Relaxed structures: Ru2Si

Films of Ru2Si with (010) faces were cut to different thicknesses. Each has the bulk's composition, and bare surfaces. The in-plane lattice was held at the bulk's, and all atoms relaxed.

The (010) surface of Ru2Si (Pnma), 4.0 Å film, relaxed in r2SCAN:
12
Lattice="7.3952 0 0 0 5.2626 0 0 0 14.9955" pbc="T T F"
Ru 6.766 1.316 6.318
Ru 4.327 3.948 6.318
Si 4.031 1.318 6.539
Si 7.062 3.949 6.539
Ru 1.849 0.001 6.708
Ru 1.849 2.633 6.708
Ru 5.547 2.63 8.288
Ru 5.546 5.261 8.288
Si 0.333 1.313 8.457
Si 3.365 3.944 8.457
Ru 3.068 1.315 8.678
Ru 0.63 3.946 8.678

The (010) surface of Ru2Si (Pnma), 4.0 Å film, relaxed in PBEsol:
12
Lattice="7.3881 0 0 0 5.2342 0 0 0 14.9955" pbc="T T F"
Ru 6.785 1.309 6.324
Ru 4.297 3.926 6.324
Si 4.031 1.309 6.521
Si 7.051 3.926 6.521
Ru 1.847 0 6.722
Ru 1.847 2.617 6.722
Ru 5.541 0 8.274
Ru 5.541 2.617 8.274
Si 0.337 1.308 8.474
Si 3.357 3.925 8.474
Ru 3.091 1.308 8.671
Ru 0.603 3.926 8.671

The (010) surface of Ru2Si (Pnma), 6.0 Å film, relaxed in r2SCAN:
18
Lattice="7.3952 0 0 0 5.2626 0 0 0 16.9909" pbc="T T F"
Si 4.326 1.59 6.478
Ru 6.803 1.72 6.481
Si 6.767 4.221 6.478
Ru 4.29 4.352 6.481
Ru 2.131 2.588 6.614
Ru 1.567 5.219 6.614
Ru 5.795 0.035 8.495
Ru 3.193 0.857 8.495
Si 0.6 1.092 8.495
Ru 5.298 2.666 8.495
Ru 0.504 3.488 8.495
Si 3.097 3.723 8.495
Ru 2.131 2.588 10.377
Ru 1.567 5.219 10.377
Si 4.326 1.59 10.513
Ru 6.803 1.72 10.51
Si 6.767 4.221 10.513
Ru 4.29 4.352 10.51

The (010) surface of Ru2Si (Pnma), 6.0 Å film, relaxed in PBEsol:
18
Lattice="7.3881 0 0 0 5.2342 0 0 0 16.9909" pbc="T T F"
Si 4.347 1.592 6.473
Ru 6.83 1.705 6.501
Si 6.735 4.209 6.473
Ru 4.252 4.322 6.501
Ru 2.121 2.555 6.625
Ru 1.573 5.172 6.625
Ru 5.787 0.048 8.495
Ru 3.209 0.867 8.495
Si 0.63 1.085 8.495
Ru 5.296 2.665 8.495
Ru 0.485 3.484 8.495
Si 3.064 3.702 8.495
Ru 2.121 2.555 10.366
Ru 1.573 5.172 10.366
Si 4.347 1.592 10.518
Ru 6.83 1.705 10.49
Si 6.735 4.209 10.518
Ru 4.252 4.322 10.49

The (010) surface of Ru2Si (Pnma), 8.0 Å film, relaxed in r2SCAN:
24
Lattice="7.3952 0 0 0 5.2626 0 0 0 18.9864" pbc="T T F"
Si 4.296 1.62 6.475
Ru 6.752 1.704 6.491
Ru 4.341 4.335 6.491
Si 6.797 4.252 6.475
Ru 2.095 2.596 6.585
Ru 1.603 5.227 6.585
Ru 5.82 0.052 8.547
Ru 3.204 0.861 8.474
Si 0.662 1.079 8.457
Ru 5.273 2.684 8.547
Ru 0.493 3.492 8.474
Si 3.036 3.71 8.457
Ru 2.123 2.579 10.439
Ru 1.575 5.21 10.439
Si 4.359 1.553 10.529
Ru 6.902 1.77 10.512
Si 6.734 4.184 10.529
Ru 4.191 4.402 10.512
Ru 5.792 0.036 12.402
Ru 5.301 2.667 12.402
Ru 3.054 0.927 12.496
Si 0.599 1.011 12.512
Ru 0.643 3.559 12.496
Si 3.099 3.642 12.512

The (010) surface of Ru2Si (Pnma), 8.0 Å film, relaxed in PBEsol:
24
Lattice="7.3881 0 0 0 5.2342 0 0 0 18.9864" pbc="T T F"
Si 4.314 1.614 6.473
Ru 6.775 1.688 6.509
Si 6.769 4.232 6.473
Ru 4.307 4.305 6.509
Ru 2.091 2.566 6.599
Ru 1.604 5.184 6.599
Ru 5.808 0.062 8.548
Ru 3.213 0.863 8.476
Si 0.675 1.067 8.47
Ru 5.274 2.679 8.548
Ru 0.482 3.48 8.476
Si 3.019 3.684 8.47
Ru 2.114 2.555 10.439
Ru 1.58 5.172 10.439
Si 4.369 1.55 10.517
Ru 6.907 1.754 10.51
Si 6.713 4.167 10.517
Ru 4.176 4.371 10.51
Ru 5.785 0.051 12.387
Ru 5.298 2.668 12.387
Ru 3.081 0.929 12.477
Si 0.62 1.003 12.513
Ru 0.613 3.546 12.477
Si 3.075 3.62 12.513

The (010) surface of Ru2Si (Pnma), 8.0 Å film, relaxed in r2SCAN+D3(BJ):
24
Lattice="7.3686 0 0 0 5.2355 0 0 0 18.9864" pbc="T T F"
Si 4.276 1.611 6.471
Ru 6.723 1.693 6.488
Si 6.777 4.229 6.471
Ru 4.329 4.311 6.488
Ru 2.082 2.584 6.58
Ru 1.602 5.202 6.58
Ru 5.799 0.051 8.547
Ru 3.19 0.859 8.475
Si 0.657 1.069 8.457
Ru 5.254 2.669 8.547
Ru 0.495 3.477 8.475
Si 3.027 3.686 8.457
Ru 2.115 2.567 10.439
Ru 1.57 5.185 10.439
Si 4.341 1.549 10.529
Ru 6.874 1.759 10.511
Si 6.712 4.167 10.529
Ru 4.179 4.376 10.511
Ru 5.767 0.034 12.406
Ru 5.286 2.651 12.406
Ru 3.039 0.925 12.498
Si 0.591 1.007 12.515
Ru 0.645 3.542 12.498
Si 3.093 3.624 12.515
